Cs2PtI2Br2 (Pmm2)

Cs2PtI2Br2 was built from Cs2PtCl2Br2 (Pmm2) by replacing Cl by I.

How was it computed?
We optimised the atoms and lattice with plane-wave HSE06, keeping the symmetry. For comparison we relaxed it with r2SCAN, the machine-learned potential PET-OMat-S and the hybrid r2SCAN0.

Computing times, on virtual CPUs of a shared Intel Xeon server
Method | k-points | One run
HSE06 | 5×3×3 | 3 min on 2 CPUs
r2SCAN | 6×4×4 | 4.7 min on 1 CPU
r2SCAN0 | 3×2×2 | 4.1 min on 1 CPU
PET-OMat-S | n/a | under 1 s on 1 CPU
One run is the wall time to compute the 7-atom cell from scratch, at fixed geometry with those k-points, plus any analysis of its bands, orbitals and charges, which differs between methods. Semilocal runs correct the energies, forces and stresses of HSE06 and r2SCAN0 for a coarse k-mesh, and a single run's time leaves them out.

Spin-orbit coupling is left out of the properties listed below, though the crystal holds I and Pt. The formation energy's elemental references include the Br2 molecule and the I2 molecule. r2SCAN0 is a global hybrid on r2SCAN. r2SCAN0 typically makes a semiconductor's gap 0.7 eV too wide.

Where are the atoms?
data_Cs2PtI2Br2
_symmetry_space_group_name_H-M 'Pmm2'
_symmetry_Int_Tables_number 25
_cell_length_a 5.104
_cell_length_b 8.133
_cell_length_c 8.12
_cell_angle_alpha 90
_cell_angle_beta 90
_cell_angle_gamma 90
loop_
_atom_site_label
_atom_site_fract_x
_atom_site_fract_y
_atom_site_fract_z
I1 0.5 0.2268 0.2617
Br1 0.5 0.2144 0.7032
Cs1 0 0 0.9609
Cs2 0 0.5 0.5134
Pt1 0.5 0 0.4869

Cs has 4 Br at 3.73 to 3.78 and 4 I at 3.95 to 3.98 Å; Pt has 2 Br at 2.47 and 2 I at 2.60 Å.

What does the calculation predict?
Property | HSE06 | r2SCAN | PET-OMat-S | r2SCAN0
Band gap (eV) | 2.81 | 1.81 | n/a | 3.69
Formation energy (eV/atom) | −1.301 | −1.351 | −1.206 | n/a
Volume per atom (Å³) | 48.15 | 46.89 | 49.28 | 46.65
Bulk modulus (GPa) | 8 | 9 | 7 | n/a
Harmonic-mean electron mass (m_e) | n/a | 0.803 | n/a | n/a
Shear modulus (GPa) | 5 | 5 | 4 | n/a
Debye temperature from elasticity (K) | 93 | 100 | 91 | n/a

In HSE06 the gap is nearly direct.

What is known of its stability?
At 0 K, PBEsol in a DFT program finds no imaginary vibration at the zone centre.